Ba3Cu2AgO6 (C2/m)

Ba3Cu2AgO6 was derived from CaAuO2 (C2/m) by replacing Au by Cu, then replacing Ca by Ba, then replacing 33.3% of the Cu by Ag in an ordered pattern.

Our DFT code relaxed the cell in r2SCAN, with our DFT code's soft PAW datasets, plane waves to 500 eV, Gaussian smearing of 0.1 eV. A copy was also relaxed with the hybrid HSE06 (our DFT code) and PBEsol (our DFT code).

Computing times, on virtual CPUs of a shared AMD EPYC server
Method | k-points | One run
r2SCAN (our DFT code) | 7×7×5 | 1.9 min on 1 CPU
PBEsol (our DFT code) | 7×7×5 | 88 s on 1 CPU
MS-B86bl (VASP) | 7×7×5 | not given
r2SCAN+rVV10 (our DFT code) | 7×7×5 | 77 s on 1 CPU
HSE06 (our DFT code) | 7×7×5 | 2.8 min on 8 CPUs
PBEsol+DMFT (w2dynamics) | 8×8×6 | not given
One run is the wall time to compute the 12-atom cell from scratch, at fixed geometry with those k-points, plus any analysis of its bands, orbitals and charges, which differs between methods. DMFT's k-points and times are for primitive cells, which can have fewer atoms, and one run covers its bands and all the iterations of its loop.

HSE06 tends to make a metal's bands too wide and its moments too large, so a GGA is often nearer to measurement. The density of states is a broadened average over interpolated bands, and can be 20% or more from the value at the Fermi level itself.

The crystal is monoclinic (C2/m). Its primitive cell in POSCAR format:
Ba3Cu2AgO6
1.0
-4.0826 0.006 -3.7565
-0.0049 4.0836 -3.7554
4.0917 -4.0907 -3.7554
O Ba Ag Cu
6 3 1 2
Direct
0.6571 0.196 0.651
0.0096 0.4707 0.0156
0.3333 0.8333 0.3333
0.4707 0.0096 0.0156
0.8333 0.3333 0.3333
0.196 0.6571 0.651
0.4982 0.4982 0.0009
0.8333 0.8333 0.3333
0.1685 0.1685 0.6658
0.8333 0.8333 0.8333
0.1618 0.1618 0.1737
0.5049 0.5049 0.4929

Property | r2SCAN | HSE06 | PBEsol
Formation energy (eV/atom) | −1.750 | −1.504 | −1.621
Volume per atom (Å³) | 15.66 | 15.66 | 15.25
Bulk modulus (GPa) | n/a | n/a | 105
Density of states within 0.4 eV of E_F (states/eV per atom) | 0.18 | 0.14 | 0.29
Shear modulus (GPa) | n/a | n/a | 54

It has no band gap in r2SCAN, and the states at the Fermi level are mainly O p and Cu d. It has none in HSE06 either. Dynamical mean-field theory (PBEsol+DMFT in w2dynamics; U = 9.4 eV and J = 0.98 eV on Cu d; a static U of 8 eV on O p) describes the paramagnet at 600 K. Such results depend on U and J, and some true Mott insulators stay metals. The paramagnet is a Fermi liquid. It has a mass enhancement of 1.0 and no large unscreened d moment.

At 0 K, r2SCAN finds no imaginary vibration at the zone centre. Its r2SCAN energy of mixing from BaCuO2 and BaAgO2 in the P4/mmm structure is −14 meV/atom.